Relaxed structures: HfNb4N5

In HfNb4N5, one N atom in 20 (next to 2 Hf and 4 Nb) was replaced by C or O. All runs used one cell of 40 atoms, in which the atoms and the lattice relaxed.

HfNb4N5 (I4/m), relaxed in HSE06:
{"group": "I4/m", "cell": {"a": 7.054, "c": 4.346}, "sites": [["Hf", "2b", 0, 0, 0.5], ["N", "2a", 0, 0, 0], ["N", "8h", 0.1119, 0.2875, 0.5], ["Nb", "8h", 0.0869, 0.3211, 0]]}

C substituting for N (next to 2 Hf and 4 Nb) in HfNb4N5 (I4/m), 1 in 20, relaxed in r2SCAN:
{"group": "I4/m", "cell": {"a": 10.029, "c": 8.762}, "sites": [["C", "2a", 0, 0, 0], ["Hf", "4c", 0, 0.5, 0], ["Hf", "4e", 0, 0, 0.2518], ["N", "2b", 0, 0, 0.5], ["N", "4d", 0, 0.5, 0.25], ["N", "8h", 0.0882, 0.6982, 0], ["N", "8h", 0.0895, 0.698, 0.5], ["N", "16i", 0.0862, 0.2001, 0.2507], ["Nb", "8h", 0.1129, 0.197, 0], ["Nb", "8h", 0.1162, 0.2033, 0.5], ["Nb", "16i", 0.1188, 0.7052, 0.2488]]}

C substituting for N (next to 2 Hf and 4 Nb) in HfNb4N5 (I4/m), 1 in 20, relaxed in PBEsol:
{"group": "I4/m", "cell": {"a": 9.935, "c": 8.733}, "sites": [["C", "2a", 0, 0, 0], ["Hf", "4c", 0, 0.5, 0], ["Hf", "4e", 0, 0, 0.2515], ["N", "2b", 0, 0, 0.5], ["N", "4d", 0, 0.5, 0.25], ["N", "8h", 0.0894, 0.6994, 0], ["N", "8h", 0.0898, 0.6992, 0.5], ["N", "16i", 0.088, 0.2008, 0.2506], ["Nb", "8h", 0.1115, 0.1978, 0], ["Nb", "8h", 0.1145, 0.2031, 0.5], ["Nb", "16i", 0.1161, 0.7047, 0.2493]]}

C substituting for N (next to 2 Hf and 4 Nb) in HfNb4N5 (I4/m), 1 in 20, relaxed in HSE06:
{"group": "I4/m", "cell": {"a": 9.971, "c": 8.72}, "sites": [["C", "2a", 0, 0, 0], ["Hf", "4c", 0, 0.5, 0], ["Hf", "4e", 0, 0, 0.2522], ["N", "2b", 0, 0, 0.5], ["N", "4d", 0, 0.5, 0.25], ["N", "8h", 0.0892, 0.6987, 0], ["N", "8h", 0.0914, 0.6983, 0.5], ["N", "16i", 0.0863, 0.2008, 0.2503], ["Nb", "8h", 0.1118, 0.196, 0], ["Nb", "8h", 0.1148, 0.2028, 0.5], ["Nb", "16i", 0.1193, 0.7057, 0.2482]]}

O substituting for N (next to 2 Hf and 4 Nb) in HfNb4N5 (I4/m), 1 in 20, relaxed in r2SCAN:
{"group": "I4/m", "cell": {"a": 10.041, "c": 8.747}, "sites": [["Hf", "4c", 0, 0.5, 0], ["Hf", "4e", 0, 0, 0.2575], ["N", "2b", 0, 0, 0.5], ["N", "4d", 0, 0.5, 0.25], ["N", "8h", 0.0861, 0.6998, 0.5], ["N", "8h", 0.0864, 0.7002, 0], ["N", "16i", 0.0874, 0.1983, 0.2487], ["Nb", "8h", 0.1182, 0.2054, 0.5], ["Nb", "8h", 0.121, 0.2095, 0], ["Nb", "16i", 0.1162, 0.7036, 0.2501], ["O", "2a", 0, 0, 0]]}

O substituting for N (next to 2 Hf and 4 Nb) in HfNb4N5 (I4/m), 1 in 20, relaxed in PBEsol:
{"group": "I4/m", "cell": {"a": 9.947, "c": 8.716}, "sites": [["Hf", "4c", 0, 0.5, 0], ["Hf", "4e", 0, 0, 0.2569], ["N", "2b", 0, 0, 0.5], ["N", "4d", 0, 0.5, 0.25], ["N", "8h", 0.0876, 0.7009, 0.5], ["N", "8h", 0.0877, 0.7013, 0], ["N", "16i", 0.0886, 0.1995, 0.2488], ["Nb", "8h", 0.1157, 0.2051, 0.5], ["Nb", "8h", 0.119, 0.2097, 0], ["Nb", "16i", 0.1141, 0.7035, 0.25], ["O", "2a", 0, 0, 0]]}

O substituting for N (next to 2 Hf and 4 Nb) in HfNb4N5 (I4/m), 1 in 20, relaxed in HSE06:
{"group": "I4/m", "cell": {"a": 9.984, "c": 8.699}, "sites": [["Hf", "4c", 0, 0.5, 0], ["Hf", "4e", 0, 0, 0.2569], ["N", "2b", 0, 0, 0.5], ["N", "4d", 0, 0.5, 0.25], ["N", "8h", 0.0864, 0.7006, 0.5], ["N", "8h", 0.0868, 0.7009, 0], ["N", "16i", 0.0883, 0.199, 0.2488], ["Nb", "8h", 0.1182, 0.2055, 0.5], ["Nb", "8h", 0.1211, 0.2097, 0], ["Nb", "16i", 0.1155, 0.7033, 0.25], ["O", "2a", 0, 0, 0]]}
